Relaxed structures: CuGaOS

Films of CuGaOS with (11-20) faces were cut to different thicknesses. Each has the bulk's composition, and bare surfaces. Indices refer to the conventional cell of the ordered crystal (P3m1). The in-plane lattice was held at the bulk's, and all atoms relaxed.

The (11-20) surface of CuGaOS (P3m1), 3.5 Å film, relaxed in PBEsol (Quantum ESPRESSO):
8
Lattice="5.7088 0 0 0 5.9958 0 0 0 14.7314" pbc="T T F"
S 3.572 4.747 5.908
Ga 5.494 4.747 6.988
O 0.762 0.25 7.366
Cu 2.957 0.25 7.366
O 0.762 3.248 7.365
Cu 2.957 3.248 7.366
Ga 5.494 1.749 7.743
S 3.572 1.749 8.823

The (11-20) surface of CuGaOS (P3m1), 5.2 Å film, relaxed in PBEsol (Quantum ESPRESSO):
12
Lattice="5.7088 0 0 0 5.9958 0 0 0 16.4628" pbc="T T F"
S 3.627 5.207 5.965
O 0.725 3.045 6.844
Ga 5.556 4.648 6.811
Cu 2.724 3.47 6.909
Ga 0.1 1.875 8.231
S 3.534 1.877 8.231
Cu 3.214 5.614 8.231
O 0.531 5.861 8.231
O 0.725 3.045 9.619
Cu 2.724 3.47 9.554
Ga 5.556 4.648 9.651
S 3.627 5.207 10.498

The (11-20) surface of CuGaOS (P3m1), 6.9 Å film, relaxed in PBEsol (Quantum ESPRESSO):
16
Lattice="5.7088 0 0 0 5.9958 0 0 0 18.1942" pbc="T T F"
S 3.646 5.14 5.739
Cu 2.796 3.5 6.926
Ga 5.395 4.688 6.964
O 0.753 3.192 7.117
Cu 3.115 5.736 7.886
O 0.539 5.919 8.215
Ga 0.102 1.888 8.282
S 3.514 1.915 8.251
Ga 0.102 4.886 9.912
S 3.514 4.913 9.943
O 0.539 2.921 9.979
Cu 3.115 2.738 10.308
O 0.753 0.194 11.077
Ga 5.395 1.69 11.23
Cu 2.796 0.503 11.268
S 3.646 2.142 12.455
